ZnSnSi2O6 (R-3)

This crystal was derived from MgSnSi2O6 (R3; itself made from MgSiO3 by substitution) by rearranging the Mg and Sn atoms into a pattern of space group R3, then replacing Mg by Zn.

How was it computed?
We optimised the atoms and lattice with plane-wave r2SCAN+rVV10 in VASP, keeping the symmetry. For comparison we relaxed it with rev-vdW-DF2 (VASP).

Computing times, on virtual CPUs of a shared AMD EPYC server
Method | k-points | One run
r2SCAN+rVV10 (VASP) | 7×7×7 | 8.9 min on 16 CPUs
rev-vdW-DF2 (VASP) | 7×7×7 | 3.4 min on 16 CPUs
One run is the wall time to compute the 20-atom cell from scratch, at fixed geometry with those k-points, plus any analysis of its bands, orbitals and charges, which differs between methods.

Where are the atoms?
Trigonal, R-3 (No. 148, hexagonal axes), with a = 4.745 Å, c = 38.110 Å
O 18f (0.3800, 0.0005, 0.0259), 18f (0.3336, 0.0399, 0.1922)
Zn 6c (0, 0, 0.0400)
Sn 6c (0, 0, 0.4429)
Si 6c (0, 0, 0.1667), 6c (0, 0, 1/3)

Zn has 3 O at 1.88 Å; Si has 6 O at 1.78 to 1.79 Å; Sn has 3 O at 2.14 Å.

What does the calculation predict?
Property | Method and value
Band gap (eV) | r2SCAN+rVV10 gives 2.53, rev-vdW-DF2 gives 2.11
Formation energy (eV/atom) | r2SCAN+rVV10 gives −2.335, rev-vdW-DF2 gives −2.245
Volume per atom (Å³) | r2SCAN+rVV10 gives 12.39, rev-vdW-DF2 gives 12.65
Harmonic-mean electron mass (m_e) | r2SCAN+rVV10 gives 1.205, rev-vdW-DF2 gives 1.297
Harmonic-mean hole mass (m_e) | r2SCAN+rVV10 gives 0.77, rev-vdW-DF2 gives 0.75

In r2SCAN+rVV10 the gap is indirect; the valence edge is mainly O p and Sn s; the conduction edge is mainly O p, Sn p and Zn s.